Relaxed structures: VIr

In VIr, a fraction x of the V atoms was replaced by W. Every composition used one cell of 8 atoms with 4 of these sites, and the atoms and the lattice relaxed.

VIr (Cmmm), relaxed in r2SCAN (our DFT code):
{"group": "Cmmm", "cell": {"a": 5.744, "b": 6.726, "c": 2.81}, "sites": [["Ir", "4j", 0, 0.2834, 0.5], ["V", "4g", 0.2029, 0, 0]]}

VIr (Cmmm), relaxed in BEEF-vdW (VASP):
{"group": "Cmmm", "cell": {"a": 5.827, "b": 6.765, "c": 2.817}, "sites": [["Ir", "4j", 0, 0.2838, 0.5], ["V", "4g", 0.204, 0, 0]]}

VIr (Cmmm), relaxed in HSE06 (our DFT code):
{"group": "Cmmm", "cell": {"a": 5.67, "b": 6.702, "c": 2.827}, "sites": [["Ir", "4j", 0, 0.2824, 0.5], ["V", "4g", 0.2005, 0, 0]]}

V3WIr4 (Imm2), relaxed in PBEsol (VASP):
{"group": "Imm2", "cell": {"a": 5.55, "b": 6.741, "c": 5.911}, "sites": [["Ir", "8e", 0.2496, 0.2881, 0.9973], ["V", "2a", 0, 0, 0.2154], ["V", "2b", 0, 0.5, 0.295], ["V", "2b", 0, 0.5, 0.699], ["W", "2a", 0, 0, 0.8015]]}

V3WIr4 (Imm2), relaxed in BEEF-vdW (VASP):
{"group": "Imm2", "cell": {"a": 5.619, "b": 6.847, "c": 5.957}, "sites": [["Ir", "8e", 0.2496, 0.2868, 0.9973], ["V", "2a", 0, 0, 0.2157], ["V", "2b", 0, 0.5, 0.2948], ["V", "2b", 0, 0.5, 0.6991], ["W", "2a", 0, 0, 0.801]]}

V3WIr4 (Imm2), relaxed in HSE06 (our DFT code):
{"group": "Imm2", "cell": {"a": 5.591, "b": 6.836, "c": 5.787}, "sites": [["Ir", "8e", 0.2497, 0.2828, 0.9979], ["V", "2a", 0, 0, 0.2146], ["V", "2b", 0, 0.5, 0.2961], ["V", "2b", 0, 0.5, 0.698], ["W", "2a", 0, 0, 0.7995]]}

VWIr2 (Imma), unstable to distortion according to a learned potential, relaxed in PBEsol (VASP):
{"group": "Imma", "cell": {"a": 5.529, "b": 6.669, "c": 6.167}, "sites": [["Ir", "8g", 0.25, 0.0435, 0.25], ["V", "4e", 0, 0.25, 0.5373], ["W", "4e", 0, 0.25, 0.9425]]}

VWIr2 (Imma), unstable to distortion according to a learned potential, relaxed in BEEF-vdW (VASP):
{"group": "Imma", "cell": {"a": 5.597, "b": 6.774, "c": 6.209}, "sites": [["Ir", "8g", 0.25, 0.0428, 0.25], ["V", "4e", 0, 0.25, 0.5372], ["W", "4e", 0, 0.25, 0.9424]]}

VWIr2 (Imma), unstable to distortion according to a learned potential, relaxed in HSE06 (our DFT code):
{"group": "Imma", "cell": {"a": 5.55, "b": 6.812, "c": 6.01}, "sites": [["Ir", "8g", 0.25, 0.0401, 0.25], ["V", "4e", 0, 0.25, 0.5381], ["W", "4e", 0, 0.25, 0.9446]]}

VW3Ir4 (Imm2), unstable to distortion according to a learned potential, relaxed in PBEsol (VASP):
{"group": "Imm2", "cell": {"a": 5.541, "b": 6.574, "c": 6.415}, "sites": [["Ir", "8e", 0.2496, 0.2047, 0.4984], ["V", "2a", 0, 0, 0.2045], ["W", "2a", 0, 0, 0.8049], ["W", "2b", 0, 0.5, 0.2966], ["W", "2b", 0, 0.5, 0.7004]]}

VW3Ir4 (Imm2), unstable to distortion according to a learned potential, relaxed in BEEF-vdW (VASP):
{"group": "Imm2", "cell": {"a": 5.609, "b": 6.68, "c": 6.453}, "sites": [["Ir", "8e", 0.2497, 0.2051, 0.4983], ["V", "2a", 0, 0, 0.2043], ["W", "2a", 0, 0, 0.8054], ["W", "2b", 0, 0.5, 0.297], ["W", "2b", 0, 0.5, 0.7001]]}

VW3Ir4 (Imm2), unstable to distortion according to a learned potential, relaxed in HSE06 (our DFT code):
{"group": "Imm2", "cell": {"a": 5.553, "b": 6.686, "c": 6.292}, "sites": [["Ir", "8e", 0.2496, 0.2054, 0.4983], ["V", "2a", 0, 0, 0.2018], ["W", "2a", 0, 0, 0.8055], ["W", "2b", 0, 0.5, 0.2976], ["W", "2b", 0, 0.5, 0.702]]}

WIr (Cmmm), relaxed in r2SCAN (our DFT code):
{"group": "Cmmm", "cell": {"a": 6.527, "b": 6.64, "c": 2.779}, "sites": [["Ir", "4h", 0.2045, 0.5, 0.5], ["W", "4i", 0, 0.2, 0]]}

WIr (Cmmm), relaxed in PBEsol (VASP):
{"group": "Cmmm", "cell": {"a": 6.453, "b": 6.686, "c": 2.766}, "sites": [["Ir", "4h", 0.2048, 0.5, 0.5], ["W", "4i", 0, 0.2016, 0]]}

WIr (Cmmm), relaxed in BEEF-vdW (VASP):
{"group": "Cmmm", "cell": {"a": 6.56, "b": 6.715, "c": 2.802}, "sites": [["Ir", "4h", 0.2048, 0.5, 0.5], ["W", "4i", 0, 0.2004, 0]]}

WIr (Cmmm), relaxed in HSE06 (our DFT code):
{"group": "Cmmm", "cell": {"a": 6.535, "b": 6.575, "c": 2.779}, "sites": [["Ir", "4j", 0, 0.296, 0.5], ["W", "4g", 0.1987, 0, 0]]}
